Computed properties of CuIn2Bi (R3m)

CuIn2Bi was derived from AgIn2Bi (R3m) by replacing Ag by Cu.

Method
r2SCAN: meta-GGA DFT (VASP), gave the structure
HSE06: hybrid DFT (VASP), at the r2SCAN geometry
PBEsol: plane-wave DFT (VASP), relaxed for itself
SevenNet-0: machine-learned potential, relaxed for itself

Computing times, on virtual CPUs of a shared Intel Xeon server
Method | k-points | One run
r2SCAN (VASP) | 10×10×10 | not given
r2SCAN (GPAW) | 10×10×10 | 5.4 min on 6 CPUs
PBEsol (VASP) | 10×10×10 | not given
mTASK (VASP) | 10×10×10 | not given
r2SCAN+D4 (VASP) | 10×10×10 | not given
HSE06 (VASP) | 8×8×8 | not given
SevenNet-0 | n/a | under 1 s on 1 CPU
One run is the wall time to compute the 4-atom cell from scratch, at fixed geometry with those k-points, plus any analysis of its bands, orbitals and charges, which differs between methods. HSE06 (VASP) takes its exact exchange from every second k-point along each axis.

The Fermi velocity is from interpolated bands, which at times puts it 10 to 20% too low. HSE06 tends to make a metal's bands too wide and its moments too large, so a GGA is often nearer to measurement. The density of states is a broadened average over interpolated bands, and can be 20% or more from the value at the Fermi level itself.

Structure
The crystal is trigonal (R3m). Its primitive cell in POSCAR format:
CuIn2Bi
1.0
2.1797 3.7754 0
-2.1797 3.7754 0
0 -2.5169 6.0093
Cu In Bi
1 2 1
Direct
0.0092 0.0092 0.0276
0.6112 0.6112 0.8337
0.3951 0.3951 0.1852
0.1651 0.1651 0.4953

Properties
Property | r2SCAN | HSE06 | PBEsol | SevenNet-0
Formation energy (eV/atom) | 0.084 | n/a | 0.100 | 0.064
Volume per atom (Å³) | 24.73 | n/a | 24.03 | 25.20
Bulk modulus (GPa) | n/a | n/a | n/a | 48
Density of states at E_F (states/eV per atom) | 0.43 | 0.36 | 0.44 | n/a
Mean Fermi velocity (10⁵ m/s) | 9.1 | 10.2 | 9.1 | n/a

It has no band gap in r2SCAN. It has none in HSE06 either.

Stability
At 0 K, SevenNet-0 finds no imaginary vibration in a supercell of 32 atoms. In r2SCAN it is unstable against its elements.